Relaxed structures: RuCoSi2

The outermost plane of Ru on both faces of a (001) film of RuCoSi2 was replaced by Ni, Ir or Pt. The film has 16 atoms in its cell. They relaxed, at the in-plane lattice that an earlier step gave it.

A (001) film of RuCoSi2, about 9 Å thick, relaxed in PBEsol (VASP):
16
Lattice="4.5606 0 0 0 4.5603 0 0 0 20.8145" pbc="T T F"
Ru 4.067 3.858 6.623
Si 1.784 3.043 6.739
Si 4.161 1.556 7.354
Co 1.838 0.753 7.543
Co 2.757 2.871 8.825
Si 0.431 3.839 8.796
Si 2.683 0.69 9.641
Ru 0.509 1.631 9.758
Ru 4.018 3.911 11.057
Si 1.845 2.97 11.174
Co 1.771 0.591 11.99
Si 4.097 1.559 12.019
Co 2.69 3.033 13.272
Si 0.367 3.837 13.46
Si 2.744 0.763 14.076
Ru 0.461 1.578 14.192

A (001) film of RuCoSi2, about 9 Å thick, with Ni for the outermost Ru, relaxed in PBEsol (VASP):
16
Lattice="4.5606 0 0 0 4.5603 0 0 0 20.5694" pbc="T T F"
Si 1.715 3.011 6.634
Ni 4.029 3.893 6.706
Si 4.095 1.591 7.188
Co 1.793 0.684 7.358
Co 2.737 2.915 8.689
Si 0.465 3.842 8.753
Si 2.71 0.692 9.472
Ru 0.519 1.614 9.598
Ru 4.008 3.894 10.971
Si 1.818 2.972 11.098
Si 4.063 1.562 11.816
Co 1.791 0.635 11.88
Co 2.734 2.964 13.211
Si 0.433 3.871 13.382
Si 2.813 0.731 13.936
Ni 0.499 1.613 13.863

A (001) film of RuCoSi2, about 9 Å thick, with Ir for the outermost Ru, relaxed in PBEsol (VASP):
16
Lattice="4.5606 0 0 0 4.5603 0 0 0 20.5694" pbc="T T F"
Ir 4.068 3.862 6.545
Si 1.78 3.024 6.576
Si 4.142 1.557 7.238
Co 1.835 0.739 7.384
Co 2.705 2.907 8.686
Si 0.467 3.84 8.725
Si 2.688 0.694 9.506
Ru 0.507 1.618 9.602
Ru 4.021 3.898 10.967
Si 1.84 2.974 11.063
Si 4.061 1.56 11.844
Co 1.823 0.627 11.884
Co 2.692 3.019 13.185
Si 0.385 3.837 13.332
Si 2.748 0.744 13.993
Ir 0.46 1.582 14.024

A (001) film of RuCoSi2, about 9 Å thick, with Pt for the outermost Ru, relaxed in PBEsol (VASP):
16
Lattice="4.5606 0 0 0 4.5603 0 0 0 20.5694" pbc="T T F"
Pt 4.078 3.877 6.509
Si 1.797 2.978 6.561
Si 4.125 1.573 7.23
Co 1.829 0.718 7.368
Co 2.724 2.93 8.708
Si 0.51 3.848 8.76
Si 2.7 0.701 9.494
Ru 0.499 1.616 9.589
Ru 4.029 3.896 10.981
Si 1.828 2.981 11.075
Si 4.018 1.568 11.809
Co 1.804 0.65 11.861
Co 2.699 2.998 13.202
Si 0.403 3.853 13.34
Si 2.731 0.698 14.008
Pt 0.45 1.597 14.06
